Relaxed structures: Ba2BiTaO6

Hydrostatic pressure was applied to Ba2BiTaO6. The atoms and the lattice relaxed at each pressure.

Ba2BiTaO6 (R-3), at 3 GPa, relaxed in PBEsol (VASP):
{"group": "R-3", "cell": {"a": 6.039, "c": 14.45}, "sites": [["Ba", "6c", 0, 0, 0.2515], ["Bi", "3a", 0, 0, 0], ["O", "18f", 0.0305, 0.578, 0.2455], ["Ta", "3b", 0, 0, 0.5]]}

Ba2BiTaO6 (R-3), at 3 GPa, relaxed in r2SCAN (VASP):
{"group": "R-3", "cell": {"a": 6.063, "c": 14.589}, "sites": [["Ba", "6c", 0, 0, 0.251], ["Bi", "3a", 0, 0, 0], ["O", "18f", 0.0296, 0.5709, 0.2449], ["Ta", "3b", 0, 0, 0.5]]}

Ba2BiTaO6 (R-3), at 6 GPa, relaxed in PBEsol (VASP):
{"group": "R-3", "cell": {"a": 6.008, "c": 14.317}, "sites": [["Ba", "6c", 0, 0, 0.2512], ["Bi", "3a", 0, 0, 0], ["O", "18f", 0.0303, 0.5795, 0.2458], ["Ta", "3b", 0, 0, 0.5]]}

Ba2BiTaO6 (R-3), at 9 GPa, relaxed in PBEsol (VASP):
{"group": "R-3", "cell": {"a": 5.98, "c": 14.191}, "sites": [["Ba", "6c", 0, 0, 0.251], ["Bi", "3a", 0, 0, 0], ["O", "18f", 0.0302, 0.5811, 0.2461], ["Ta", "3b", 0, 0, 0.5]]}

Ba2BiTaO6 (R-3), at 9 GPa, relaxed in r2SCAN (VASP):
{"group": "R-3", "cell": {"a": 6.001, "c": 14.344}, "sites": [["Ba", "6c", 0, 0, 0.2507], ["Bi", "3a", 0, 0, 0], ["O", "18f", 0.0293, 0.5743, 0.2455], ["Ta", "3b", 0, 0, 0.5]]}

Ba2BiTaO6 (R-3), at 12 GPa, relaxed in PBEsol (VASP):
{"group": "R-3", "cell": {"a": 5.955, "c": 14.071}, "sites": [["Ba", "6c", 0, 0, 0.2507], ["Bi", "3a", 0, 0, 0], ["O", "18f", 0.0303, 0.5826, 0.2464], ["Ta", "3b", 0, 0, 0.5]]}

Ba2BiTaO6 (R-3), at 12 GPa, relaxed in r2SCAN (VASP):
{"group": "R-3", "cell": {"a": 5.975, "c": 14.23}, "sites": [["Ba", "6c", 0, 0, 0.2505], ["Bi", "3a", 0, 0, 0], ["O", "18f", 0.0293, 0.5758, 0.2458], ["Ta", "3b", 0, 0, 0.5]]}
